Relaxed structures: NiSb2O6

Films of NiSb2O6 with (100) faces were cut to different thicknesses. Each has the bulk's composition, and bare surfaces. The in-plane lattice was held at the bulk's, and all atoms relaxed.

NiSb2O6 (P42/mnm), spin-polarized, relaxed in PBEsol:
{"group": "P4_2/mnm", "cell": {"a": 4.655, "c": 9.283}, "sites": [["Ni", "2a", 0, 0, 0], ["O", "4f", 0.1936, 0.8064, 0.5], ["O", "8j", 0.1951, 0.8049, 0.1684], ["Sb", "4e", 0, 0, 0.3326]]}

NiSb2O6 (P42/mnm), spin-polarized, relaxed in r2SCAN:
{"group": "P4_2/mnm", "cell": {"a": 4.656, "c": 9.25}, "sites": [["Ni", "2a", 0, 0, 0], ["O", "4f", 0.1911, 0.8089, 0.5], ["O", "8j", 0.1974, 0.8026, 0.171], ["Sb", "4e", 0, 0, 0.3324]]}

The (100) surface of NiSb2O6 (P42/mnm), 4.7 Å film, spin-polarized, relaxed in HSE06:
18
Lattice="4.656 0 0 0 9.2196 0 0 0 17.144" pbc="T T F"
O 3.888 1.636 6.371
O 3.888 7.583 6.371
O 3.721 4.61 6.483
Ni 4.53 0 7.32
Sb 4.461 3.058 7.429
Sb 4.461 6.161 7.429
O 1.017 1.602 8.148
O 0.952 4.61 8.116
O 1.017 7.617 8.148
O 3.28 0 9.028
O 3.345 3.007 8.996
O 3.345 6.212 8.996
Sb 2.133 1.551 9.715
Sb 2.133 7.668 9.715
Ni 2.202 4.61 9.824
O 1.393 0 10.661
O 1.56 2.974 10.773
O 1.56 6.246 10.773

The (100) surface of NiSb2O6 (P42/mnm), 4.7 Å film, spin-polarized, relaxed in PBEsol:
18
Lattice="4.6552 0 0 0 9.2835 0 0 0 17.144" pbc="T T F"
O 3.824 1.568 6.444
O 3.776 4.642 6.422
O 3.824 7.715 6.444
Ni 4.49 0 7.391
Sb 4.482 3.066 7.424
Sb 4.482 6.217 7.424
O 1.021 1.552 8.133
O 1.012 4.642 8.129
O 1.021 7.731 8.133
O 3.34 0 9.015
O 3.349 3.09 9.011
O 3.349 6.194 9.011
Sb 2.154 1.575 9.72
Sb 2.154 7.708 9.72
Ni 2.163 4.642 9.753
O 1.448 0 10.722
O 1.496 3.074 10.7
O 1.496 6.21 10.7

The (100) surface of NiSb2O6 (P42/mnm), 4.7 Å film, spin-polarized, relaxed in r2SCAN:
18
Lattice="4.6557 0 0 0 9.2496 0 0 0 17.144" pbc="T T F"
O 3.847 1.614 6.405
O 3.847 7.636 6.405
O 3.734 4.625 6.469
Ni 4.522 0 7.353
Sb 4.474 3.061 7.427
Sb 4.474 6.188 7.427
O 1.028 1.585 8.137
O 0.98 4.625 8.123
O 1.028 7.665 8.137
O 3.308 0 9.021
O 3.356 3.04 9.007
O 3.356 6.21 9.007
Sb 2.146 1.563 9.717
Sb 2.146 7.686 9.717
Ni 2.194 4.625 9.791
O 1.406 0 10.675
O 1.519 3.011 10.739
O 1.519 6.239 10.739

The (100) surface of NiSb2O6 (P42/mnm), 7.0 Å film, spin-polarized, relaxed in HSE06:
27
Lattice="4.656 0 0 0 9.2196 0 0 0 19.4716" pbc="T T F"
O 4.06 1.629 6.337
O 4.06 7.591 6.337
O 3.826 4.61 6.461
Ni 0.023 0 7.33
Sb 4.566 3.057 7.413
Sb 4.566 6.163 7.413
O 1.021 4.61 8.106
O 1.067 1.623 8.242
O 1.067 7.597 8.242
O 3.277 0 8.88
O 3.32 3.046 8.898
O 3.32 6.173 8.898
Sb 2.328 1.534 9.736
Ni 2.328 4.61 9.736
Sb 2.328 7.686 9.736
O 1.379 0 10.592
O 1.336 3.046 10.573
O 1.336 6.173 10.573
O 3.589 1.623 11.23
O 3.589 7.597 11.23
O 3.635 4.61 11.366
Ni 4.633 0 12.142
Sb 0.09 3.057 12.059
Sb 0.09 6.163 12.059
O 0.83 4.61 13.011
O 0.596 1.629 13.134
O 0.596 7.591 13.134

The (100) surface of NiSb2O6 (P42/mnm), 7.0 Å film, spin-polarized, relaxed in PBEsol:
27
Lattice="4.6552 0 0 0 9.2835 0 0 0 19.4716" pbc="T T F"
O 3.981 1.57 6.406
O 3.855 4.642 6.416
O 3.981 7.713 6.406
Ni 4.629 0 7.375
Sb 4.578 3.069 7.413
Sb 4.578 6.214 7.413
O 1.058 4.642 8.142
O 1.074 1.577 8.205
O 1.074 7.706 8.205
O 3.322 0 8.891
O 3.323 3.099 8.925
O 3.323 6.184 8.925
Sb 2.328 1.545 9.736
Ni 2.328 4.642 9.736
Sb 2.328 7.738 9.736
O 1.332 3.099 10.546
O 1.332 6.184 10.546
O 1.333 0 10.581
O 3.582 1.577 11.267
O 3.597 4.642 11.33
O 3.582 7.706 11.267
Ni 0.026 0 12.097
Sb 0.078 3.069 12.059
Sb 0.078 6.214 12.059
O 0.674 1.57 13.066
O 0.8 4.642 13.056
O 0.674 7.713 13.066

The (100) surface of NiSb2O6 (P42/mnm), 7.0 Å film, spin-polarized, relaxed in r2SCAN:
27
Lattice="4.6557 0 0 0 9.2496 0 0 0 19.4716" pbc="T T F"
O 4.008 1.607 6.368
O 3.824 4.625 6.448
O 4.008 7.642 6.368
Ni 0.006 0 7.354
Sb 4.568 3.062 7.41
Sb 4.568 6.188 7.41
O 1.032 4.625 8.121
O 1.071 1.607 8.226
O 1.071 7.643 8.226
O 3.296 0 8.887
O 3.326 3.066 8.912
O 3.326 6.184 8.912
Sb 2.328 1.541 9.736
Ni 2.328 4.625 9.736
Sb 2.328 7.709 9.736
O 1.36 0 10.585
O 1.33 3.066 10.56
O 1.33 6.184 10.56
O 3.585 1.607 11.246
O 3.585 7.643 11.246
O 3.623 4.625 11.351
Ni 4.65 0 12.118
Sb 0.087 3.062 12.062
Sb 0.087 6.188 12.062
O 0.832 4.625 13.024
O 0.648 1.607 13.104
O 0.648 7.642 13.104

The (100) surface of NiSb2O6 (P42/mnm), 9.3 Å film, spin-polarized, relaxed in HSE06:
36
Lattice="4.656 0 0 0 9.2196 0 0 0 21.7992" pbc="T T F"
O 4.011 1.628 6.329
O 4.011 7.591 6.329
O 3.777 4.61 6.451
Ni 4.62 0 7.329
Sb 4.507 3.056 7.41
Sb 4.507 6.164 7.41
O 0.947 4.61 8.123
O 0.997 1.625 8.254
O 0.997 7.595 8.254
O 3.215 0 8.862
O 3.243 3.047 8.88
O 3.243 6.173 8.88
Sb 2.279 1.54 9.731
Ni 2.248 4.61 9.74
Sb 2.279 7.68 9.731
O 1.369 0 10.586
O 1.32 3.024 10.63
O 1.32 6.195 10.63
O 3.648 1.586 11.169
O 3.697 4.61 11.213
O 3.648 7.634 11.169
Ni 4.576 0 12.06
Sb 4.607 3.07 12.069
Sb 4.607 6.15 12.069
O 0.915 1.563 12.919
O 0.887 4.61 12.937
O 0.915 7.656 12.919
O 3.325 2.985 13.546
O 3.325 6.235 13.546
O 3.275 0 13.676
Sb 2.179 1.554 14.39
Sb 2.179 7.666 14.39
Ni 2.292 4.61 14.47
O 1.449 0 15.348
O 1.683 2.982 15.47
O 1.683 6.238 15.47

The (100) surface of NiSb2O6 (P42/mnm), 9.3 Å film, spin-polarized, relaxed in PBEsol:
36
Lattice="4.6552 0 0 0 9.2835 0 0 0 21.7992" pbc="T T F"
O 3.94 1.568 6.392
O 3.811 4.642 6.404
O 3.94 7.716 6.392
Ni 4.582 0 7.372
Sb 4.523 3.066 7.407
Sb 4.523 6.217 7.407
O 1.006 1.577 8.218
O 0.983 4.642 8.159
O 1.006 7.706 8.218
O 3.263 0 8.872
O 3.247 3.098 8.9
O 3.247 6.186 8.9
Sb 2.282 1.548 9.733
Ni 2.25 4.642 9.727
Sb 2.282 7.736 9.733
O 1.345 0 10.599
O 1.324 3.078 10.598
O 1.324 6.205 10.598
O 3.652 1.563 11.201
O 3.673 4.642 11.2
O 3.652 7.72 11.201
Ni 4.577 0 12.072
Sb 4.61 3.094 12.066
Sb 4.61 6.19 12.066
O 0.92 1.544 12.899
O 0.936 4.642 12.927
O 0.92 7.739 12.899
O 3.311 0 13.64
O 3.333 3.065 13.581
O 3.333 6.219 13.581
Sb 2.195 1.575 14.392
Ni 2.254 4.642 14.427
Sb 2.195 7.708 14.392
O 1.484 0 15.395
O 1.613 3.074 15.408
O 1.613 6.21 15.408

The (100) surface of NiSb2O6 (P42/mnm), 9.3 Å film, spin-polarized, relaxed in r2SCAN:
36
Lattice="4.6557 0 0 0 9.2496 0 0 0 21.7992" pbc="T T F"
O 3.965 1.607 6.356
O 3.78 4.625 6.436
O 3.965 7.643 6.356
Ni 4.611 0 7.351
Sb 4.514 3.06 7.405
Sb 4.514 6.189 7.405
O 0.961 4.625 8.138
O 1.004 1.608 8.238
O 1.004 7.641 8.238
O 3.239 0 8.867
O 3.253 3.066 8.891
O 3.253 6.183 8.891
Sb 2.284 1.545 9.731
Ni 2.253 4.625 9.736
Sb 2.284 7.705 9.731
O 1.36 0 10.587
O 1.32 3.045 10.616
O 1.32 6.205 10.616
O 3.647 1.58 11.183
O 3.688 4.625 11.213
O 3.647 7.669 11.183
Ni 4.58 0 12.063
Sb 4.612 3.08 12.069
Sb 4.612 6.17 12.069
O 0.925 1.558 12.909
O 0.911 4.625 12.932
O 0.925 7.691 12.909
O 3.332 3.016 13.561
O 3.332 6.233 13.561
O 3.288 0 13.661
Sb 2.186 1.564 14.394
Ni 2.283 4.625 14.448
Sb 2.186 7.685 14.394
O 1.452 0 15.363
O 1.637 3.018 15.443
O 1.637 6.231 15.443
